Relaxed structures: Cs2Hg3S4

The amount of Ba in Cs2Hg3S4 was varied, by putting it in place of one Cs atom in cells of 36 and 18 atoms. In each cell the atoms and the lattice relaxed.

Cs2Hg3S4 (Ibam), relaxed in PBEsol (Quantum ESPRESSO):
{"group": "Ibam", "cell": {"a": 6.296, "b": 11.563, "c": 14.193}, "sites": [["Cs", "8j", 0.2436, 0.1195, 0.5], ["Hg", "4b", 0, 0.5, 0.25], ["Hg", "8g", 0, 0.1605, 0.25], ["S", "16k", 0.22, 0.3661, 0.3582]]}

Ba substituting for Cs in Cs2Hg3S4 (Ibam), 12.5% Ba, relaxed in PBEsol (Quantum ESPRESSO) (doubtful):
36
Lattice="-3.155 5.7663 -7.0495 3.155 -5.7663 -7.0495 -12.5933 0.015 0" pbc="T T T"
S -1.646 -1.488 -12.094
S -4.438 1.579 -12.036
Hg -9.4 -0.138 -10.676
Hg -6.286 -2.051 -10.637
Hg -12.559 1.79 -10.583
Hg -6.255 1.822 -10.556
Hg -3.129 -0.059 -10.53
Hg 0.023 -1.753 -10.434
S -8.072 1.558 -9.089
S -7.68 -4.138 -8.996
S -4.599 -1.508 -9.031
S -1.632 1.515 -8.951
S -11.149 4.088 -8.868
S -10.922 -1.23 -8.812
Cs -4.735 -4.422 -7.049
Cs 1.637 -4.256 -7.049
Cs -1.79 -1.522 -7.049
Cs -7.765 -1.268 -7.049
Ba -11.551 1.402 -7.049
Cs -4.75 1.427 -7.049
Cs -7.859 4.417 -7.049
Cs -14.376 4.518 -7.049
S -10.922 -1.23 -5.287
S -11.149 4.088 -5.231
S -7.68 -4.138 -5.103
S -4.599 -1.508 -5.068
S -1.632 1.515 -5.148
S -8.072 1.558 -5.01
Hg 0.023 -1.753 -3.665
Hg -3.129 -0.059 -3.569
Hg -6.286 -2.051 -3.462
Hg -12.559 1.79 -3.516
Hg -6.255 1.822 -3.543
Hg -9.4 -0.138 -3.423
S -4.438 1.579 -2.063
S -1.646 -1.488 -2.005

Ba substituting for Cs in Cs2Hg3S4 (Ibam), 25% Ba, relaxed in PBEsol (Quantum ESPRESSO):
18
Lattice="-6.5304 -0.0261 0 3.2869 5.5863 -7.0305 3.2435 -5.5602 -7.0305" pbc="T T T"
S 1.992 1.574 -12.06
Hg 3.394 -0.271 -10.596
Hg 0.181 1.639 -10.576
Hg 0.047 -1.994 -10.489
S -1.64 1.55 -9.1
S 1.627 -1.082 -8.882
S 1.671 3.977 -8.851
Cs 1.502 -4.091 -7.031
Cs -1.969 -1.335 -7.031
Ba 0.892 1.433 -7.031
Cs -1.866 4.405 -7.031
S 1.627 -1.082 -5.179
S 1.671 3.977 -5.21
S -1.64 1.55 -4.961
Hg 0.047 -1.994 -3.572
Hg -3.136 -0.297 -3.465
Hg 0.181 1.639 -3.485
S -4.539 1.548 -2.001
